Relaxed structures: GaAlSb2

In GaAlSb2, every Sb atom was replaced by N, P, As or Bi. Each began in the structure of GaAlSb2, and the atoms and the lattice relaxed within its symmetry.

GaAlSb2 (Pmm2), relaxed in r2SCAN (VASP):
{"group": "Pmm2", "cell": {"a": 4.36, "b": 4.36, "c": 18.447}, "sites": [["Al", "1a", 0, 0, 0.9991], ["Al", "1d", 0.5, 0.5, 0.1671], ["Al", "1d", 0.5, 0.5, 0.5005], ["Ga", "1a", 0, 0, 0.3338], ["Ga", "1a", 0, 0, 0.6672], ["Ga", "1d", 0.5, 0.5, 0.8324], ["Sb", "1b", 0, 0.5, 0.2508], ["Sb", "1b", 0, 0.5, 0.5842], ["Sb", "1b", 0, 0.5, 0.9154], ["Sb", "1c", 0.5, 0, 0.0831], ["Sb", "1c", 0.5, 0, 0.4167], ["Sb", "1c", 0.5, 0, 0.7498]]}

GaAlN2 (Pmm2), relaxed in r2SCAN (VASP):
{"group": "Pmm2", "cell": {"a": 3.14, "b": 3.14, "c": 13.278}, "sites": [["Al", "1a", 0, 0, 0.0038], ["Al", "1d", 0.5, 0.5, 0.1648], ["Al", "1d", 0.5, 0.5, 0.4982], ["Ga", "1a", 0, 0, 0.3315], ["Ga", "1a", 0, 0, 0.6646], ["Ga", "1d", 0.5, 0.5, 0.8371], ["N", "1b", 0, 0.5, 0.2444], ["N", "1b", 0, 0.5, 0.5776], ["N", "1b", 0, 0.5, 0.9242], ["N", "1c", 0.5, 0, 0.0843], ["N", "1c", 0.5, 0, 0.4187], ["N", "1c", 0.5, 0, 0.7509]]}

GaAlN2 (Pmm2), relaxed in PBEsol (VASP):
{"group": "Pmm2", "cell": {"a": 3.141, "b": 3.141, "c": 13.274}, "sites": [["Al", "1a", 0, 0, 0.9967], ["Al", "1d", 0.5, 0.5, 0.5016], ["Al", "1d", 0.5, 0.5, 0.835], ["Ga", "1a", 0, 0, 0.3351], ["Ga", "1a", 0, 0, 0.6682], ["Ga", "1d", 0.5, 0.5, 0.1633], ["N", "1b", 0, 0.5, 0.2492], ["N", "1b", 0, 0.5, 0.5815], ["N", "1b", 0, 0.5, 0.9159], ["N", "1c", 0.5, 0, 0.0768], ["N", "1c", 0.5, 0, 0.4217], ["N", "1c", 0.5, 0, 0.7549]]}

GaAlP2 (Pmm2), relaxed in r2SCAN (VASP):
{"group": "Pmm2", "cell": {"a": 3.864, "b": 3.864, "c": 16.374}, "sites": [["Al", "1a", 0, 0, 0.0004], ["Al", "1d", 0.5, 0.5, 0.4998], ["Al", "1d", 0.5, 0.5, 0.8332], ["Ga", "1a", 0, 0, 0.3331], ["Ga", "1a", 0, 0, 0.6664], ["Ga", "1d", 0.5, 0.5, 0.1671], ["P", "1b", 0, 0.5, 0.2501], ["P", "1b", 0, 0.5, 0.583], ["P", "1b", 0, 0.5, 0.9168], ["P", "1c", 0.5, 0, 0.0836], ["P", "1c", 0.5, 0, 0.4166], ["P", "1c", 0.5, 0, 0.7499]]}

GaAlAs2 (Pmm2), relaxed in r2SCAN (VASP):
{"group": "Pmm2", "cell": {"a": 4.014, "b": 4.014, "c": 17.0}, "sites": [["Al", "1a", 0, 0, 0.0002], ["Al", "1d", 0.5, 0.5, 0.4999], ["Al", "1d", 0.5, 0.5, 0.8333], ["As", "1b", 0, 0.5, 0.25], ["As", "1b", 0, 0.5, 0.583], ["As", "1b", 0, 0.5, 0.9167], ["As", "1c", 0.5, 0, 0.0833], ["As", "1c", 0.5, 0, 0.4168], ["As", "1c", 0.5, 0, 0.7502], ["Ga", "1a", 0, 0, 0.3332], ["Ga", "1a", 0, 0, 0.6666], ["Ga", "1d", 0.5, 0.5, 0.1669]]}

GaAlAs2 (Pmm2), relaxed in PBEsol (VASP):
{"group": "Pmm2", "cell": {"a": 4.014, "b": 4.014, "c": 16.999}, "sites": [["Al", "1a", 0, 0, 0.0004], ["Al", "1d", 0.5, 0.5, 0.4998], ["Al", "1d", 0.5, 0.5, 0.8332], ["As", "1b", 0, 0.5, 0.2501], ["As", "1b", 0, 0.5, 0.5831], ["As", "1b", 0, 0.5, 0.9168], ["As", "1c", 0.5, 0, 0.0837], ["As", "1c", 0.5, 0, 0.4165], ["As", "1c", 0.5, 0, 0.7498], ["Ga", "1a", 0, 0, 0.3331], ["Ga", "1a", 0, 0, 0.6665], ["Ga", "1d", 0.5, 0.5, 0.1671]]}

GaAlBi2 (Pmm2), relaxed in PBEsol (VASP):
{"group": "Pmm2", "cell": {"a": 4.498, "b": 4.499, "c": 18.915}, "sites": [["Al", "1a", 0, 0, 0.0004], ["Al", "1d", 0.5, 0.5, 0.4998], ["Al", "1d", 0.5, 0.5, 0.8331], ["Bi", "1b", 0, 0.5, 0.2501], ["Bi", "1b", 0, 0.5, 0.5833], ["Bi", "1b", 0, 0.5, 0.9167], ["Bi", "1c", 0.5, 0, 0.0841], ["Bi", "1c", 0.5, 0, 0.4162], ["Bi", "1c", 0.5, 0, 0.7496], ["Ga", "1a", 0, 0, 0.333], ["Ga", "1a", 0, 0, 0.6665], ["Ga", "1d", 0.5, 0.5, 0.1672]]}

GaAlBi2 (Pmm2), held on the lattice of GaAlSb2, relaxed in r2SCAN (VASP):
{"group": "Pmm2", "cell": {"a": 4.36, "b": 4.36, "c": 18.448}, "sites": [["Al", "1a", 0, 0, 0.9996], ["Al", "1d", 0.5, 0.5, 0.1669], ["Al", "1d", 0.5, 0.5, 0.5002], ["Bi", "1b", 0, 0.5, 0.2503], ["Bi", "1b", 0, 0.5, 0.5837], ["Bi", "1b", 0, 0.5, 0.9162], ["Bi", "1c", 0.5, 0, 0.0832], ["Bi", "1c", 0.5, 0, 0.4168], ["Bi", "1c", 0.5, 0, 0.7499], ["Ga", "1a", 0, 0, 0.3335], ["Ga", "1a", 0, 0, 0.667], ["Ga", "1d", 0.5, 0.5, 0.8329]]}

GaAlBi2 (Pmm2), held on the lattice of GaAlSb2, relaxed in PBEsol (VASP):
{"group": "Pmm2", "cell": {"a": 4.35, "b": 4.35, "c": 18.375}, "sites": [["Al", "1a", 0, 0, 0.0005], ["Al", "1d", 0.5, 0.5, 0.4997], ["Al", "1d", 0.5, 0.5, 0.8331], ["Bi", "1b", 0, 0.5, 0.2501], ["Bi", "1b", 0, 0.5, 0.5833], ["Bi", "1b", 0, 0.5, 0.9168], ["Bi", "1c", 0.5, 0, 0.0842], ["Bi", "1c", 0.5, 0, 0.4161], ["Bi", "1c", 0.5, 0, 0.7495], ["Ga", "1a", 0, 0, 0.333], ["Ga", "1a", 0, 0, 0.6664], ["Ga", "1d", 0.5, 0.5, 0.1673]]}
